Relaxed structures: MoPI

Sheets with different numbers of (0001) layers were taken from layered MoPI, stacked as in the bulk. Indices refer to the conventional cell of the ordered crystal (P63mc). Each sheet stands free in vacuum, and its atoms and in-plane lattice relaxed.

MoPI (P63mc), relaxed in r2SCAN+D3(BJ) (VASP):
{"group": "P6_3mc", "cell": {"a": 3.379, "c": 12.604}, "sites": [["I", "2b", "1/3", "2/3", 0.8939], ["Mo", "2b", "1/3", "2/3", 0.236], ["P", "2b", "1/3", "2/3", 0.6201]]}

MoPI (P63mc), relaxed in rev-vdW-DF2 (VASP):
{"group": "P6_3mc", "cell": {"a": 3.375, "c": 12.612}, "sites": [["I", "2b", "1/3", "2/3", 0.8953], ["Mo", "2b", "1/3", "2/3", 0.2361], ["P", "2b", "1/3", "2/3", 0.6186]]}

A sheet of MoPI (P63mc), 1 layer, relaxed in r2SCAN+D3(BJ) (VASP):
3
Lattice="3.4499 0 0 -1.7249 2.9877 0 0 0 16.4898" pbc="T T F"
P 0 1.992 6.578
Mo 1.725 0.996 7.907
I 0 1.992 9.987

A sheet of MoPI (P63mc), 1 layer, relaxed in rev-vdW-DF2 (VASP):
3
Lattice="3.4273 0 0 -1.7137 2.9681 0 0 0 16.4898" pbc="T T F"
P 0 1.979 6.547
Mo 1.714 0.989 7.928
I 0 1.979 9.997

A sheet of MoPI (P63mc), 2 layers, relaxed in r2SCAN+D3(BJ) (VASP):
6
Lattice="3.4028 0 0 -1.7014 2.9469 0 0 0 22.7978" pbc="T T F"
P 0 1.965 6.523
Mo 1.701 0.982 7.934
I 0 1.965 9.951
P 1.701 0.982 12.855
Mo 0 1.965 14.282
I 1.701 0.982 16.323

A sheet of MoPI (P63mc), 2 layers, relaxed in rev-vdW-DF2 (VASP):
6
Lattice="3.3937 0 0 -1.6968 2.939 0 0 0 22.7978" pbc="T T F"
P 0 1.959 6.516
Mo 1.697 0.98 7.952
I 0 1.959 9.979
P 1.697 0.98 12.823
Mo 0 1.959 14.278
I 1.697 0.98 16.321

A sheet of MoPI (P63mc), 3 layers, relaxed in r2SCAN+D3(BJ) (VASP):
9
Lattice="3.3932 0 0 -1.6966 2.9386 0 0 0 29.1058" pbc="T T F"
P 0 1.959 6.518
Mo 1.697 0.98 7.941
I 0 1.959 9.952
P 1.697 0.98 12.833
Mo 0 1.959 14.285
I 1.697 0.98 16.277
P 0 1.959 19.158
Mo 1.697 0.98 20.589
I 0 1.959 22.635

A sheet of MoPI (P63mc), 3 layers, relaxed in rev-vdW-DF2 (VASP):
9
Lattice="3.3859 0 0 -1.693 2.9323 0 0 0 29.1058" pbc="T T F"
P 0 1.955 6.511
Mo 1.693 0.977 7.955
I 0 1.955 9.979
P 1.693 0.977 12.811
Mo 0 1.955 14.287
I 1.693 0.977 16.294
P 0 1.955 19.129
Mo 1.693 0.977 20.587
I 0 1.955 22.635
